FePtSe4 (P21/c)

FePtSe4 was built from FeNiSe4 (P21/c) by replacing Ni by Pt.

Our DFT code relaxed the cell in PBEsol, with our DFT code's soft PAW datasets, plane waves to 420 eV, Gaussian smearing of 0.1 eV. A copy was also relaxed with the machine-learned potential PET-OMat-S and r2SCAN (our DFT code).

Computing times, on virtual CPUs of a shared AMD EPYC server
Method | k-points | One run
PBEsol (our DFT code) | 6×6×6 | 2 min on 1 CPU
TASK (VASP) | 6×6×6 | not given
r2SCAN (our DFT code) | 6×6×6 | 87 s on 2 CPUs
HSE06 (our DFT code) | 6×6×6 | 2.6 min on 16 CPUs
PET-OMat-S | n/a | under 1 s on 1 CPU
PBEsol+DMFT (w2dynamics) | 6×6×6 | not given
One run is the wall time to compute the 12-atom cell from scratch, at fixed geometry with those k-points, plus any analysis of its bands, orbitals and charges, which differs between methods. DMFT's k-points and times are for primitive cells, which can have fewer atoms, and one run covers its bands and all the iterations of its loop.

The properties listed below are for a state without spin. Of similar compositions that were left so, about one in seven turned out to have a magnetic state that lies lower, so the missing moment may come from the set-up. The density of states is a broadened average over interpolated bands, and can be 20% or more from the value at the Fermi level itself.

The crystal is monoclinic (P21/c). Its primitive cell in extended XYZ format, in Å:
12
Lattice="5.9332 0 -0.0088 0 5.9058 0 -0.0503 0 5.8972" pbc="T T T"
Fe 2.967 2.953 -0.004
Fe 2.941 0 2.944
Pt -0.025 2.953 2.949
Pt 0 0 0
Se 0.817 3.649 5.21
Se 5.066 2.257 0.678
Se 5.04 0.696 3.627
Se 0.842 5.21 2.262
Se 2.27 0.813 5.076
Se 3.613 5.093 0.812
Se 3.588 3.766 3.761
Se 2.295 2.14 2.128

Property | Method and value
Formation energy (eV/atom) | PBEsol gives −0.330, PET-OMat-S gives −0.253, r2SCAN gives −0.201
Volume per atom (Å³) | PBEsol gives 17.22, PET-OMat-S gives 18.17, r2SCAN gives 17.75
Bulk modulus (GPa) | PBEsol gives 134, PET-OMat-S gives 107, r2SCAN gives 122
Density of states within 0.4 eV of E_F (states/eV per atom) | PBEsol gives 0.68, r2SCAN gives 0.69
Shear modulus (GPa) | PBEsol gives 65, PET-OMat-S gives 56, r2SCAN gives 58
Debye temperature from elasticity (K) | PBEsol gives 344, PET-OMat-S gives 321, r2SCAN gives 325

It has no band gap in PBEsol, and the states at the Fermi level are mainly Fe d and Se p. Dynamical mean-field theory (PBEsol+DMFT in w2dynamics; U = 6.6 eV and J = 0.82 eV on Fe d; a static U of 3 eV on Se p) describes the paramagnet at 600 K. Such results depend on U and J, and some true Mott insulators stay metals. The paramagnet is a Fermi liquid. It has a mass enhancement of 1.2 and no large unscreened d moment.

At 0 K, PBEsol finds no imaginary vibration at the zone centre.